Relaxed structures: WAl4

Biaxial strain was applied to WAl4 in the (100) plane. Positive strain is tensile. Indices refer to the conventional cell of the ordered crystal (I4/m). On the tetragonal axes of the simpler crystal in which Al and W aren't told apart, (100) is of the type {210}. The atoms and the rest of the lattice relaxed, so that the only stress is the imposed one.

WAl4 (I4/m), relaxed in PBE (GPAW):
{"group": "I4/m", "cell": {"a": 6.568, "c": 3.586}, "sites": [["Al", "8h", 0.1095, 0.2974, 0], ["W", "2b", 0, 0, 0.5]]}

WAl4 (I4/m), -2.4% biaxial strain in the (100) plane, relaxed in PBE (GPAW) (doubtful: the cells may differ in a second way, such as a distortion that only some of them made, so their differences needn't come from the stated change):
{"group": "C2/m", "cell": {"a": 9.232, "b": 3.499, "c": 6.411, "beta": 132.66}, "sites": [["Al", "4i", 0.1066, 0, 0.4074], ["Al", "4i", 0.2062, 0.5, 0.8143], ["W", "2b", 0, 0.5, 0]]}

WAl4 (I4/m), -1.2% biaxial strain in the (100) plane, relaxed in PBE (GPAW) (doubtful: the cells may differ in a second way, such as a distortion that only some of them made, so their differences needn't come from the stated change):
{"group": "C2/m", "cell": {"a": 9.271, "b": 3.542, "c": 6.489, "beta": 133.63}, "sites": [["Al", "4i", 0.1081, 0, 0.4079], ["Al", "4i", 0.2052, 0.5, 0.814], ["W", "2b", 0, 0.5, 0]]}

WAl4 (I4/m), +1.2% biaxial strain in the (100) plane, relaxed in PBE (GPAW) (doubtful: the cells may differ in a second way, such as a distortion that only some of them made, so their differences needn't come from the stated change):
{"group": "C2/m", "cell": {"a": 9.184, "b": 3.629, "c": 6.414, "beta": 133.64}, "sites": [["Al", "4i", 0.1093, 0, 0.4103], ["Al", "4i", 0.2047, 0.5, 0.8141], ["W", "2b", 0, 0.5, 0]]}

WAl4 (I4/m), +2.4% biaxial strain in the (100) plane, relaxed in PBE (GPAW) (doubtful: the cells may differ in a second way, such as a distortion that only some of them made, so their differences needn't come from the stated change):
{"group": "C2/m", "cell": {"a": 9.151, "b": 3.672, "c": 6.321, "beta": 132.7}, "sites": [["Al", "4i", 0.109, 0, 0.4118], ["Al", "4i", 0.2062, 0.5, 0.8156], ["W", "2b", 0, 0.5, 0]]}

WAl4 (I4/m), +2.4% biaxial strain in the (100) plane, other dimensions held, relaxed in PBE (GPAW):
{"group": "C2/m", "cell": {"a": 9.4, "b": 3.672, "c": 6.568, "beta": 134.32}, "sites": [["Al", "4i", 0.1108, 0, 0.8126], ["Al", "4i", 0.2055, 0.5, 0.5953], ["W", "2b", 0, 0.5, 0]]}
